Computed properties of Pd5Pt7Zn2Al2 (I-42m)

This crystal was derived from Pt6ZnAl (P4/mmm; itself made from Pt3Zn by substitution) by replacing 41.7% of the Pt by Pd in an ordered pattern.

Method
We optimised the atoms and lattice with plane-wave PBEsol in VASP, keeping the symmetry. For comparison we relaxed it with the machine-learned potential PET-OMat-S.

Computing times, on virtual CPUs of a shared server
Method | k-points | One run
PBEsol (VASP) | 6×6×6 | 4.4 min on 2 CPUs
r2SCAN (VASP) | 6×6×6 | 6.1 min on 8 CPUs
PET-OMat-S | n/a | under 1 s on 1 CPU
One run is the wall time to compute the 16-atom cell from scratch, at fixed geometry with those k-points, plus any analysis of its bands, orbitals and charges, which differs between methods.

The density of states is a broadened average over interpolated bands, and can be 20% or more from the value at the Fermi level itself.

Properties
Property | PBEsol | PET-OMat-S
Formation energy (eV/atom) | −0.499 | −0.501
Volume per atom (Å³) | 14.40 | 15.01
Bulk modulus (GPa) | n/a | 179
Density of states within 0.4 eV of E_F (states/eV per atom) | 0.75 | n/a

It has no band gap in PBEsol, and the states at the Fermi level are mainly Pt d and Pd d.

Stability
At 0 K, PET-OMat-S finds a vibration that is very soft or unstable. Its PBEsol energy of mixing from Pt6ZnAl and Pd6ZnAl in the P4/mmm structure is −5 meV/atom.

Structure
The crystal is tetragonal (I-42m). Its primitive cell in extended XYZ format, in Å:
16
Lattice="-3.8713 3.8713 0 3.8713 3.8713 0 0 -3.8713 -7.6867" pbc="T T T"
Al 0 3.871 -3.843
Al 0 0 -3.843
Zn 0 0 0
Zn 0 3.871 0
Pd -1.936 0.004 -5.755
Pd 1.936 -0.004 -5.755
Pd 1.936 1.936 0
Pd -0.004 5.807 -1.932
Pd 0.004 1.936 -1.932
Pt -0.003 -1.936 -5.747
Pt 0.003 1.936 -5.747
Pt -1.936 1.936 0
Pt 1.936 3.874 -1.94
Pt -1.936 3.869 -1.94
Pt -1.936 1.936 -3.85
Pt 1.936 1.936 -3.837